Relaxed structures: PbSn2S3

Films of PbSn2S3 with (11-20) faces were cut to different thicknesses. Each has the bulk's composition, and bare surfaces. Indices refer to the conventional cell of the ordered crystal (P-3m1). On the cubic axes of the simpler crystal in which Sn and Pb aren't told apart, (11-20) is of the type {110}. The in-plane lattice was held at the bulk's, and all atoms relaxed.

The (11-20) surface of PbSn2S3 (P-3m1), 4.1 Å film, relaxed in PBEsol (GPAW):
12
Lattice="10.0337 0 0 0 7.0855 0 0 0 15.0489" pbc="T T F"
Pb 0 3.543 6.449
Sn 3.38 1.136 6.49
Sn 6.654 5.95 6.49
S 8.285 1.212 6.913
S 5.017 3.543 6.875
S 1.748 5.873 6.913
S 1.748 2.331 8.136
S 8.285 4.755 8.136
S 5.017 0 8.174
Pb 0 0 8.6
Sn 6.654 2.407 8.559
Sn 3.38 4.679 8.559

The (11-20) surface of PbSn2S3 (P-3m1), 6.1 Å film, relaxed in PBEsol (GPAW):
18
Lattice="10.0337 0 0 0 7.0855 0 0 0 17.0978" pbc="T T F"
Sn 3.309 0.981 6.577
Sn 6.725 6.105 6.577
S 8.189 1.221 6.677
Pb 0 3.543 6.707
S 5.017 3.543 6.725
S 1.844 5.865 6.677
Pb 0 0 8.549
S 5.017 0 8.549
S 1.825 2.29 8.549
Sn 6.542 2.455 8.549
Sn 3.491 4.631 8.549
S 8.209 4.796 8.549
S 8.189 1.221 10.421
Pb 0 3.543 10.391
S 5.017 3.543 10.373
S 1.844 5.865 10.421
Sn 3.309 0.981 10.521
Sn 6.725 6.105 10.521

The (11-20) surface of PbSn2S3 (P-3m1), 8.2 Å film, relaxed in PBEsol (GPAW):
24
Lattice="10.0337 0 0 0 7.0855 0 0 0 19.1468" pbc="T T F"
Pb 0 3.543 6.336
Sn 3.333 1.164 6.405
Sn 6.7 5.921 6.405
S 8.27 1.197 6.738
S 5.017 3.543 6.737
S 1.763 5.889 6.738
S 5.017 0 8.049
S 1.706 2.371 8.099
S 8.328 4.714 8.099
Sn 6.644 2.364 8.42
Sn 3.39 4.722 8.42
Pb 0 0 8.482
Sn 3.39 1.179 10.727
Pb 0 3.543 10.665
Sn 6.644 5.907 10.727
S 8.328 1.172 11.048
S 1.706 5.914 11.048
S 5.017 3.543 11.098
S 5.017 0 12.41
S 1.763 2.346 12.408
S 8.27 4.74 12.408
Sn 6.7 2.379 12.742
Sn 3.333 4.707 12.742
Pb 0 0 12.81
